Relaxed structures: Li3HTeO4

In Li3HTeO4, one Li atom in 12 (site 1 of 2) was replaced by Cu or Pb. All runs used one cell of 36 atoms, in which the atoms and the lattice relaxed.

Cu substituting for Li (site 1 of 2) in Li3HTeO4 (P21/m), 1 in 12, relaxed in r2SCAN+D3(BJ):
36
Lattice="2.7655 0 5.9317 -5.4136 6.3018 -0.0108 -5.4136 -6.3018 -0.0108" pbc="T T T"
Li -4.609 1.575 0.841
Li -7.182 -3.24 0.874
Li -7.129 0.1 0.915
Li -1.768 0.089 0.885
Li -7.129 3.05 0.915
O -9.036 -0.203 1.049
O -3.695 -0.149 0.978
O -3.695 3.3 0.978
O -3.622 -2.948 1.06
O -6.149 -1.595 1.074
O -6.149 4.746 1.074
Cu -4.649 -4.726 1.28
O -6.266 1.575 1.754
O -1.112 1.575 1.844
Te -4.492 -1.534 1.935
Te -4.492 4.685 1.935
H -6.383 1.575 2.708
H -1.148 1.575 2.807
H -1.647 -1.611 3.176
H -7.06 -1.539 3.165
Te -3.516 -4.726 3.947
Te -3.589 1.575 3.958
O -7.157 -1.551 4.121
O -1.743 -1.6 4.132
O -4.374 -3.314 4.825
O 1.04 0.163 4.835
O -1.895 1.575 4.754
O -1.883 -4.726 4.887
Li -0.894 -0.102 4.934
O -4.367 0.157 4.886
O -4.367 2.994 4.886
Li -0.894 3.253 4.934
Li -0.9 -3.069 5.023
Li -3.423 -1.586 5
Li -6.313 -0.082 5.012
Li -3.423 4.737 5

Cu substituting for Li (site 1 of 2) in Li3HTeO4 (P21/m), 1 in 12, relaxed in rVV10:
36
Lattice="2.8421 0 6.0061 -5.4939 6.4029 -0.0434 -5.4939 -6.4029 -0.0434" pbc="T T T"
Li -4.7 1.601 0.815
Li -7.293 -3.288 0.85
Li -7.243 0.101 0.879
Li -1.799 0.086 0.894
Li -7.243 3.101 0.879
O -3.679 -3.002 1.045
O -9.173 -0.199 1.001
O -3.751 -0.128 0.988
O -3.751 3.33 0.988
O -6.262 -1.614 1.068
O -6.262 4.816 1.068
Cu -4.722 -4.802 1.221
O -6.383 1.601 1.709
O -1.137 1.601 1.835
Te -4.568 -1.557 1.943
Te -4.568 4.758 1.943
H -6.472 1.601 2.679
H -1.147 1.601 2.811
H -7.146 -1.576 3.173
H -1.652 -1.625 3.216
Te -3.537 -4.802 3.953
Te -3.599 1.601 3.963
O -7.211 -1.588 4.144
O -1.717 -1.614 4.187
O -1.868 1.601 4.78
O -1.838 -4.802 4.857
O -4.398 -3.349 4.851
O -4.396 0.141 4.893
O 1.096 0.147 4.894
O -4.396 3.061 4.893
Li -3.42 -1.61 5.047
Li -6.366 -0.086 5.008
Li -0.865 -0.099 4.986
Li -0.865 3.301 4.986
Li -3.42 4.812 5.047
Li -0.872 -3.116 5.051

Pb substituting for Li (site 1 of 2) in Li3HTeO4 (P21/m), 1 in 12, relaxed in r2SCAN+D3(BJ):
36
Lattice="2.9139 0 6.6379 -5.4285 6.4662 -0.1528 -5.4285 -6.4662 -0.1528" pbc="T T T"
Li -4.775 1.617 0.526
Li -7.272 -3.305 0.648
Li -7.128 -0.002 0.732
O -3.797 0.02 0.746
Li -7.128 3.235 0.732
O -3.797 3.213 0.746
Li -1.844 0.071 0.801
O -8.954 -0.546 0.905
O -6.121 -1.649 0.953
O -6.121 4.882 0.953
O -3.525 -2.687 1.058
O -6.456 1.617 1.468
Pb -4.462 -4.85 1.572
Te -4.509 -1.296 1.836
O -1.338 1.617 1.783
Te -4.509 4.529 1.836
H -6.432 1.617 2.431
H -1.453 1.617 2.74
H -6.964 -1.503 3.621
H -1.535 -1.73 3.774
Te -3.562 1.617 4.456
Te -3.216 -4.85 4.602
O -6.949 -1.583 4.578
O -1.521 -1.65 4.73
O -1.799 1.617 5.09
O -4.142 -3.392 5.358
Li -0.708 -0.046 5.389
O -4.219 0.162 5.427
O -4.219 3.071 5.427
Li -0.708 3.279 5.389
Li -3.243 -1.623 5.516
Li -6.152 -0.161 5.549
O 1.287 0.159 5.511
Li -3.243 4.856 5.516
Li -0.723 -3.072 5.702
O -1.739 -4.85 5.882

Pb substituting for Li (site 1 of 2) in Li3HTeO4 (P21/m), 1 in 12, relaxed in rVV10:
36
Lattice="2.9844 0 6.6441 -5.5168 6.5715 -0.1718 -5.5168 -6.5715 -0.1718" pbc="T T T"
Li -4.864 1.643 0.559
Li -7.402 -3.359 0.666
Li -7.246 -0.011 0.703
Li -7.246 3.297 0.703
O -9.094 -0.56 0.832
O -3.861 0.043 0.795
Li -1.885 0.073 0.838
O -3.861 3.243 0.795
O -3.577 -2.725 1.004
O -6.242 -1.673 0.953
O -6.242 4.959 0.953
O -6.609 1.643 1.44
Pb -4.506 -4.929 1.501
O -1.345 1.643 1.796
Te -4.591 -1.342 1.856
Te -4.591 4.628 1.856
H -6.565 1.643 2.414
H -1.407 1.643 2.771
H -7.065 -1.591 3.565
H -1.549 -1.694 3.737
Te -3.568 1.643 4.411
O -7.038 -1.626 4.536
Te -3.28 -4.929 4.572
O -1.521 -1.659 4.708
O -1.78 1.643 5.097
O -4.206 -3.436 5.357
Li -0.709 -0.049 5.414
O -4.258 0.145 5.375
O -4.258 3.14 5.375
Li -0.709 3.335 5.414
Li -3.263 -1.655 5.502
Li -6.207 -0.18 5.464
O 1.311 0.15 5.529
Li -3.263 4.941 5.502
Li -0.69 -3.105 5.636
O -1.698 -4.929 5.78
